Relaxed structures: W2S3Se

One point defect at a time was put into strained W2S3Se: W vacancy (next to 6 S); W interstitial; Cu interstitial. The perfect cell has 24 atoms. Its lattice was held, and the atoms relaxed.

A neutral W vacancy (next to 6 S) in W2S3Se (P3m1), under +1% of biaxial strain in the (0001) plane, 24-atom cell, spin-polarized, relaxed in PBE+D3(BJ):
{"group": "P3m1", "cell": {"a": 6.432, "c": 12.259}, "sites": [["S", "1a", 0, 0, 0.1244], ["S", "1a", 0, 0, 0.3698], ["S", "1c", "2/3", "1/3", 0.8829], ["S", "3d", 0.0055, 0.5028, 0.1215], ["S", "3d", 0.0069, 0.5035, 0.3743], ["S", "3d", 0.1667, 0.3333, 0.883], ["Se", "1c", "2/3", "1/3", 0.617], ["Se", "3d", 0.1666, 0.3333, 0.617], ["W", "1a", 0, 0, 0.7575], ["W", "3d", 0, 0.5, 0.7574], ["W", "3d", 0.1741, 0.3482, 0.2471]]}

A neutral W interstitial in W2S3Se (P3m1), under +1% of biaxial strain in the (0001) plane, 24-atom cell, relaxed in PBE+D3(BJ) (doubtful: the cells may differ in a second way, such as a distortion that only some of them made, so their differences needn't come from the stated change):
{"group": "P3m1", "cell": {"a": 6.432, "c": 12.259}, "sites": [["S", "1b", "1/3", "2/3", 0.1102], ["S", "1b", "1/3", "2/3", 0.3694], ["S", "1c", "2/3", "1/3", 0.8862], ["S", "3d", 0.1652, 0.3304, 0.8782], ["S", "3d", 0.3305, 0.1653, 0.1158], ["S", "3d", 0.3431, 0.1715, 0.3698], ["Se", "1c", "2/3", "1/3", 0.6106], ["Se", "3d", 0.1744, 0.3489, 0.6129], ["W", "1a", 0, 0, 0.2432], ["W", "1a", 0, 0, 0.4852], ["W", "1a", 0, 0, 0.7518], ["W", "3d", 0.0102, 0.5051, 0.2397], ["W", "3d", 0.5068, 0.0135, 0.7561]]}

A neutral Cu interstitial in W2S3Se (P3m1), under +1% of biaxial strain in the (0001) plane, 24-atom cell, relaxed in PBE+D3(BJ):
{"group": "P3m1", "cell": {"a": 6.432, "c": 12.259}, "sites": [["Cu", "1a", 0, 0, 0.4498], ["S", "1a", 0, 0, 0.885], ["S", "1b", "1/3", "2/3", 0.1047], ["S", "1b", "1/3", "2/3", 0.3631], ["S", "3d", 0.0021, 0.501, 0.8871], ["S", "3d", 0.3321, 0.166, 0.1074], ["S", "3d", 0.349, 0.1745, 0.3615], ["Se", "1a", 0, 0, 0.631], ["Se", "3d", 0.5001, 0.0002, 0.6184], ["W", "1a", 0, 0, 0.2334], ["W", "1b", "1/3", "2/3", 0.7596], ["W", "3d", 0.0061, 0.5031, 0.2332], ["W", "3d", 0.3407, 0.1704, 0.7617]]}
